AgCu2AsS4 (Pmn21)

AgCu2AsS4 was modelled from AgCu2PS4 (Pmn21) by replacing P by As.

Our DFT code relaxed the cell in HSE06, with our DFT code's soft PAW datasets, plane waves to 420 eV, Gaussian smearing of 0.02 eV, and energies, forces and stresses corrected to twice the k-points along each axis by r2SCAN's change. A copy was also relaxed with r2SCAN (our DFT code) and the machine-learned potential MACE-MPA-0.

Computing times, on virtual CPUs of a shared AMD EPYC server
Method | k-points | One run
HSE06 (our DFT code) | 3×3×3 | 1.8 min on 2 CPUs
r2SCAN (our DFT code) | 4×4×5 | 3.1 min on 1 CPU
mTASK (VASP) | 4×4×5 | not given
MACE-MPA-0 | n/a | under 1 s on 1 CPU
One run is the wall time to compute the 16-atom cell from scratch, at fixed geometry with those k-points, plus any analysis of its bands, orbitals and charges, which differs between methods. Semilocal runs correct the energies, forces and stresses of HSE06 (our DFT code) for a coarse k-mesh, and a single run's time leaves them out.

The formation energy's elemental references include the S8 molecule. The HSE06 k-mesh is coarse, which can put its gap about 0.05 eV off.

The crystal is orthorhombic (Pmn21). Its primitive cell in POSCAR format:
AgCu2AsS4
1.0
7.7987 0 0
0 6.4631 0
0 0 6.2971
As S Cu Ag
2 8 4 2
Direct
0 0.1831 0.4966
0.5 0.8169 0.9966
0 0.8539 0.4055
0.5 0.1461 0.9055
0 0.2139 0.8452
0.5 0.7861 0.3452
0.2277 0.3403 0.369
0.2723 0.6597 0.869
0.7723 0.3403 0.369
0.7277 0.6597 0.869
0.2487 0.6771 0.5017
0.2513 0.3229 0.0017
0.7513 0.6771 0.5017
0.7487 0.3229 0.0017
0 0.8486 0.0027
0.5 0.1514 0.5027

At 0 K, HSE06 finds no imaginary vibration at the zone centre.

Band gap (eV): HSE06 gives 1.55, r2SCAN gives 0.47
Formation energy (eV/atom): HSE06 gives −0.269, r2SCAN gives −0.261, MACE-MPA-0 gives −0.169
Volume per atom (Å³): HSE06 gives 19.84, r2SCAN gives 19.47, MACE-MPA-0 gives 20.02
Bulk modulus (GPa): MACE-MPA-0 gives 55

In HSE06 the gap is direct. PBEsol in our DFT code disagrees on the bulk modulus, giving 78 GPa.